Relaxed structures: InAlPAs

In InAlPAs, a fraction x of the As atoms was replaced by Sb. Every composition used one cell of 12 atoms with 3 of these sites, and the atoms and the lattice relaxed.

InAlPAs (Pmm2), relaxed in PBE:
{"group": "Pmm2", "cell": {"a": 4.112, "b": 12.491, "c": 5.793}, "sites": [["Al", "1a", 0, 0, 0.9998], ["Al", "2h", 0.5, 0.148, 0.5039], ["As", "1b", 0, 0.5, 0.7707], ["As", "2h", 0.5, 0.3141, 0.2721], ["In", "1d", 0.5, 0.5, 0.4943], ["In", "2g", 0, 0.3146, 0.9922], ["P", "1c", 0.5, 0, 0.235], ["P", "2g", 0, 0.1468, 0.7318]]}

InAlPAs (Pmm2), relaxed in r2SCAN:
{"group": "Pmm2", "cell": {"a": 4.078, "b": 12.382, "c": 5.745}, "sites": [["Al", "1a", 0, 0, 0.0002], ["Al", "2h", 0.5, 0.1492, 0.5038], ["As", "1b", 0, 0.5, 0.7695], ["As", "2h", 0.5, 0.3148, 0.2714], ["In", "1d", 0.5, 0.5, 0.4937], ["In", "2g", 0, 0.3157, 0.9923], ["P", "1c", 0.5, 0, 0.2361], ["P", "2g", 0, 0.1477, 0.7327]]}

In3Al3P3SbAs2 (Pm), relaxed in r2SCAN:
{"group": "Pm", "cell": {"a": 5.799, "b": 4.125, "c": 12.59, "beta": 90.1}, "sites": [["Al", "1a", 0.9947, 0, 0.0032], ["Al", "1b", 0.4889, 0.5, 0.8617], ["Al", "1b", 0.4918, 0.5, 0.1492], ["As", "1a", 0.2319, 0, 0.4944], ["As", "1b", 0.7297, 0.5, 0.3097], ["In", "1a", 0.0034, 0, 0.3139], ["In", "1a", 0.0381, 0, 0.6839], ["In", "1b", 0.5018, 0.5, 0.4883], ["P", "1a", 0.2646, 0, 0.1482], ["P", "1a", 0.2652, 0, 0.8594], ["P", "1b", 0.7621, 0.5, 0.0045], ["Sb", "1b", 0.7277, 0.5, 0.6836]]}

InAlPSb (Pmm2), relaxed in PBE:
{"group": "Pmm2", "cell": {"a": 4.247, "b": 13.151, "c": 5.93}, "sites": [["Al", "1a", 0, 0, 0.0115], ["Al", "2h", 0.5, 0.1348, 0.5183], ["In", "1d", 0.5, 0.5, 0.4747], ["In", "2g", 0, 0.3018, 0.9715], ["P", "1c", 0.5, 0, 0.2395], ["P", "2g", 0, 0.1358, 0.7359], ["Sb", "1b", 0, 0.5, 0.7748], ["Sb", "2h", 0.5, 0.3056, 0.274]]}

InAlPSb (Pmm2), relaxed in r2SCAN:
{"group": "Pmm2", "cell": {"a": 4.217, "b": 13.033, "c": 5.886}, "sites": [["Al", "1a", 0, 0, 0.0122], ["Al", "2h", 0.5, 0.1362, 0.5185], ["In", "1d", 0.5, 0.5, 0.4741], ["In", "2g", 0, 0.3032, 0.9719], ["P", "1c", 0.5, 0, 0.2413], ["P", "2g", 0, 0.1368, 0.7372], ["Sb", "1b", 0, 0.5, 0.7722], ["Sb", "2h", 0.5, 0.3063, 0.2725]]}
